Relaxed structures: Sr2CrNbO6

Hydrostatic pressure was applied to Sr2CrNbO6. The atoms and the lattice relaxed at each pressure.

Sr2CrNbO6 (C2/m), spin-polarized, not the ground state, relaxed in HSE12:
{"group": "C2/m", "cell": {"a": 9.612, "b": 5.549, "c": 5.564, "beta": 125.37}, "sites": [["Cr", "2a", 0, 0, 0], ["Nb", "2d", 0, 0.5, 0.5], ["O", "4i", 0.2493, 0.5, 0.7143], ["O", "8j", 0.0179, 0.2505, 0.7671], ["Sr", "4i", 0.2497, 0.5, 0.2487]]}

Sr2CrNbO6 (C2/m), at 2 GPa, spin-polarized, not the ground state, relaxed in HSE06:
{"group": "C2/m", "cell": {"a": 9.593, "b": 5.537, "c": 5.556, "beta": 125.38}, "sites": [["Cr", "2a", 0, 0, 0], ["Nb", "2d", 0, 0.5, 0.5], ["O", "4i", 0.2497, 0.5, 0.7123], ["O", "8j", 0.0191, 0.2502, 0.7687], ["Sr", "4i", 0.2497, 0.5, 0.2485]]}

Sr2CrNbO6 (C2/m), at 2 GPa, spin-polarized, not the ground state, relaxed in PBEsol:
{"group": "C2/m", "cell": {"a": 9.549, "b": 5.509, "c": 5.537, "beta": 125.41}, "sites": [["Cr", "2a", 0, 0, 0], ["Nb", "2d", 0, 0.5, 0.5], ["O", "4i", 0.2483, 0, 0.2894], ["O", "8j", 0.0211, 0.2482, 0.7727], ["Sr", "4i", 0.2495, 0.5, 0.248]]}

Sr2CrNbO6 (C2/m), at 2 GPa, spin-polarized, not the ground state, relaxed in r2SCAN:
{"group": "C2/m", "cell": {"a": 9.612, "b": 5.547, "c": 5.57, "beta": 125.39}, "sites": [["Cr", "2a", 0, 0, 0], ["Nb", "2d", 0, 0.5, 0.5], ["O", "4i", 0.2495, 0, 0.2875], ["O", "8j", 0.0195, 0.2493, 0.7699], ["Sr", "4i", 0.2496, 0.5, 0.2485]]}

Sr2CrNbO6 (C2/m), at 4 GPa, spin-polarized, not the ground state, relaxed in HSE06:
{"group": "C2/m", "cell": {"a": 9.559, "b": 5.517, "c": 5.539, "beta": 125.4}, "sites": [["Cr", "2a", 0, 0, 0], ["Nb", "2d", 0, 0.5, 0.5], ["O", "4i", 0.2499, 0.5, 0.7113], ["O", "8j", 0.0198, 0.2499, 0.7695], ["Sr", "4i", 0.2496, 0.5, 0.2484]]}

Sr2CrNbO6 (C2/m), at 4 GPa, spin-polarized, not the ground state, relaxed in PBEsol:
{"group": "C2/m", "cell": {"a": 9.515, "b": 5.488, "c": 5.52, "beta": 125.43}, "sites": [["Cr", "2a", 0, 0, 0], ["Nb", "2d", 0, 0.5, 0.5], ["O", "4i", 0.2481, 0, 0.2904], ["O", "8j", 0.0217, 0.248, 0.7735], ["Sr", "4i", 0.2494, 0.5, 0.248]]}

Sr2CrNbO6 (C2/m), at 4 GPa, spin-polarized, not the ground state, relaxed in r2SCAN:
{"group": "C2/m", "cell": {"a": 9.578, "b": 5.527, "c": 5.552, "beta": 125.41}, "sites": [["Cr", "2a", 0, 0, 0], ["Nb", "2d", 0, 0.5, 0.5], ["O", "4i", 0.2493, 0, 0.2884], ["O", "8j", 0.0201, 0.2491, 0.7707], ["Sr", "4i", 0.2496, 0.5, 0.2484]]}

Sr2CrNbO6 (C2/m), at 6 GPa, spin-polarized, not the ground state, relaxed in HSE06:
{"group": "C2/m", "cell": {"a": 9.527, "b": 5.498, "c": 5.523, "beta": 125.41}, "sites": [["Cr", "2a", 0, 0, 0], ["Nb", "2d", 0, 0.5, 0.5], ["O", "4i", 0.2499, 0, 0.2897], ["O", "8j", 0.0204, 0.2497, 0.7704], ["Sr", "4i", 0.2496, 0.5, 0.2484]]}

Sr2CrNbO6 (C2/m), at 6 GPa, spin-polarized, not the ground state, relaxed in PBEsol:
{"group": "C2/m", "cell": {"a": 9.484, "b": 5.469, "c": 5.504, "beta": 125.44}, "sites": [["Cr", "2a", 0, 0, 0], ["Nb", "2d", 0, 0.5, 0.5], ["O", "4i", 0.2479, 0, 0.2913], ["O", "8j", 0.0223, 0.2478, 0.7742], ["Sr", "4i", 0.2494, 0.5, 0.2479]]}

Sr2CrNbO6 (C2/m), at 6 GPa, spin-polarized, not the ground state, relaxed in r2SCAN:
{"group": "C2/m", "cell": {"a": 9.546, "b": 5.508, "c": 5.536, "beta": 125.42}, "sites": [["Cr", "2a", 0, 0, 0], ["Nb", "2d", 0, 0.5, 0.5], ["O", "4i", 0.2491, 0, 0.2893], ["O", "8j", 0.0206, 0.2489, 0.7714], ["Sr", "4i", 0.2495, 0.5, 0.2483]]}

Sr2CrNbO6 (C2/m), at 6 GPa, spin-polarized, not the ground state, relaxed in HSE12:
{"group": "C2/m", "cell": {"a": 9.514, "b": 5.49, "c": 5.514, "beta": 125.41}, "sites": [["Cr", "2a", 0, 0, 0], ["Nb", "2d", 0, 0.5, 0.5], ["O", "4i", 0.25, 0.5, 0.7109], ["O", "8j", 0.02, 0.2499, 0.7698], ["Sr", "4i", 0.2496, 0.5, 0.2484]]}
